Relaxed structures: ScInN2

In ScInN2, one N atom in 16 was replaced by C or O. All runs used one cell of 32 atoms, in which the atoms and the lattice relaxed.

ScInN2 (P-4m2), relaxed in r2SCAN:
{"group": "P-4m2", "cell": {"a": 3.509, "c": 4.871}, "sites": [["In", "1c", 0.5, 0.5, 0.5], ["N", "2g", 0, 0.5, 0.7628], ["Sc", "1a", 0, 0, 0]]}

ScInN2 (P-4m2), relaxed in r2SCAN+rVV10:
{"group": "P-4m2", "cell": {"a": 3.502, "c": 4.856}, "sites": [["In", "1c", 0.5, 0.5, 0.5], ["N", "2g", 0, 0.5, 0.7628], ["Sc", "1a", 0, 0, 0]]}

ScInN2 (P-4m2), relaxed in HSE06:
{"group": "P-4m2", "cell": {"a": 3.502, "c": 4.858}, "sites": [["In", "1c", 0.5, 0.5, 0.5], ["N", "2g", 0, 0.5, 0.7623], ["Sc", "1a", 0, 0, 0]]}

C substituting for N in ScInN2 (P-4m2), 1 in 16, spin-polarized, relaxed in r2SCAN:
{"group": "Fmm2", "cell": {"a": 14.006, "b": 14.09, "c": 9.802}, "sites": [["C", "4a", 0, 0, 0.5042], ["In", "8c", 0, 0.1243, 0.1229], ["In", "8c", 0, 0.1284, 0.6308], ["In", "16e", 0.2491, 0.1252, 0.6234], ["N", "4a", 0, 0, 0.9916], ["N", "8b", 0.25, 0.25, 0.4937], ["N", "8c", 0, 0.2489, 0.9946], ["N", "8d", 0.2485, 0, 0.4926], ["N", "16e", 0.1255, 0.1247, 0.2538], ["N", "16e", 0.1268, 0.1266, 0.7597], ["Sc", "8d", 0.1256, 0, 0.8744], ["Sc", "8d", 0.126, 0, 0.368], ["Sc", "16e", 0.125, 0.2487, 0.3756]]}

C substituting for N in ScInN2 (P-4m2), 1 in 16, spin-polarized, relaxed in PBEsol:
{"group": "Fmm2", "cell": {"a": 13.948, "b": 14.041, "c": 9.742}, "sites": [["C", "4a", 0, 0, 0.5042], ["In", "8c", 0, 0.1242, 0.1227], ["In", "8c", 0, 0.128, 0.6304], ["In", "16e", 0.2491, 0.1251, 0.6233], ["N", "4a", 0, 0, 0.9909], ["N", "8b", 0.25, 0.25, 0.4932], ["N", "8c", 0, 0.249, 0.9943], ["N", "8d", 0.2486, 0, 0.4921], ["N", "16e", 0.1254, 0.1246, 0.2543], ["N", "16e", 0.1269, 0.1267, 0.7603], ["Sc", "8d", 0.1257, 0, 0.8742], ["Sc", "8d", 0.1257, 0, 0.3685], ["Sc", "16e", 0.1249, 0.2485, 0.3756]]}

C substituting for N in ScInN2 (P-4m2), 1 in 16, spin-polarized, relaxed in HSE06:
{"group": "Fmm2", "cell": {"a": 13.984, "b": 14.064, "c": 9.776}, "sites": [["C", "4a", 0, 0, 0.5044], ["In", "8c", 0, 0.1243, 0.1229], ["In", "8c", 0, 0.1285, 0.6309], ["In", "16e", 0.2491, 0.1252, 0.6235], ["N", "4a", 0, 0, 0.992], ["N", "8b", 0.25, 0.25, 0.494], ["N", "8c", 0, 0.2489, 0.9949], ["N", "8d", 0.2484, 0, 0.4928], ["N", "16e", 0.1255, 0.1247, 0.2535], ["N", "16e", 0.1268, 0.1266, 0.7594], ["Sc", "8d", 0.1255, 0, 0.8744], ["Sc", "8d", 0.1263, 0, 0.3677], ["Sc", "16e", 0.125, 0.2487, 0.3757]]}

O substituting for N in ScInN2 (P-4m2), 1 in 16, relaxed in r2SCAN:
{"group": "Fmm2", "cell": {"a": 14.049, "b": 14.07, "c": 9.775}, "sites": [["In", "8d", 0.1242, 0, 0.626], ["In", "8d", 0.13, 0, 0.1195], ["In", "16e", 0.125, 0.2494, 0.6255], ["N", "4a", 0, 0, 0.7585], ["N", "8b", 0.25, 0.25, 0.2569], ["N", "8c", 0, 0.249, 0.258], ["N", "8d", 0.2494, 0, 0.2578], ["N", "16e", 0.1237, 0.1246, 0.4924], ["N", "16e", 0.125, 0.1254, 0.994], ["O", "4a", 0, 0, 0.2574], ["Sc", "8c", 0, 0.1252, 0.8754], ["Sc", "8c", 0, 0.1255, 0.375], ["Sc", "16e", 0.2494, 0.1257, 0.3748]]}

O substituting for N in ScInN2 (P-4m2), 1 in 16, relaxed in PBEsol:
{"group": "Fmm2", "cell": {"a": 13.996, "b": 14.02, "c": 9.717}, "sites": [["In", "8d", 0.1242, 0, 0.6261], ["In", "8d", 0.1303, 0, 0.1192], ["In", "16e", 0.1249, 0.2493, 0.6255], ["N", "4a", 0, 0, 0.7591], ["N", "8b", 0.25, 0.25, 0.2574], ["N", "8c", 0, 0.249, 0.2585], ["N", "8d", 0.2495, 0, 0.2585], ["N", "16e", 0.1236, 0.1246, 0.4919], ["N", "16e", 0.125, 0.1255, 0.9936], ["O", "4a", 0, 0, 0.2578], ["Sc", "8c", 0, 0.1252, 0.8754], ["Sc", "8c", 0, 0.1253, 0.3746], ["Sc", "16e", 0.2494, 0.1257, 0.3749]]}

O substituting for N in ScInN2 (P-4m2), 1 in 16, relaxed in r2SCAN+rVV10:
{"group": "Fmm2", "cell": {"a": 14.019, "b": 14.041, "c": 9.743}, "sites": [["In", "8d", 0.1242, 0, 0.6261], ["In", "8d", 0.1299, 0, 0.1195], ["In", "16e", 0.125, 0.2493, 0.6255], ["N", "4a", 0, 0, 0.7585], ["N", "8b", 0.25, 0.25, 0.2569], ["N", "8c", 0, 0.249, 0.2579], ["N", "8d", 0.2494, 0, 0.2578], ["N", "16e", 0.1237, 0.1245, 0.4924], ["N", "16e", 0.125, 0.1255, 0.9941], ["O", "4a", 0, 0, 0.257], ["Sc", "8c", 0, 0.1252, 0.8754], ["Sc", "8c", 0, 0.1255, 0.3748], ["Sc", "16e", 0.2494, 0.1257, 0.3748]]}

O substituting for N in ScInN2 (P-4m2), 1 in 16, relaxed in HSE06:
{"group": "Fmm2", "cell": {"a": 14.041, "b": 14.045, "c": 9.734}, "sites": [["In", "8c", 0, 0.1242, 0.1239], ["In", "8c", 0, 0.13, 0.6308], ["In", "16e", 0.2494, 0.1248, 0.1244], ["N", "4a", 0, 0, 0.9918], ["N", "8b", 0.25, 0.25, 0.4936], ["N", "8c", 0, 0.2494, 0.4931], ["N", "8d", 0.2491, 0, 0.492], ["N", "16e", 0.1247, 0.1238, 0.2571], ["N", "16e", 0.1255, 0.1252, 0.7558], ["O", "4a", 0, 0, 0.4914], ["Sc", "8d", 0.1251, 0, 0.8744], ["Sc", "8d", 0.1257, 0, 0.3745], ["Sc", "16e", 0.1256, 0.2492, 0.3758]]}
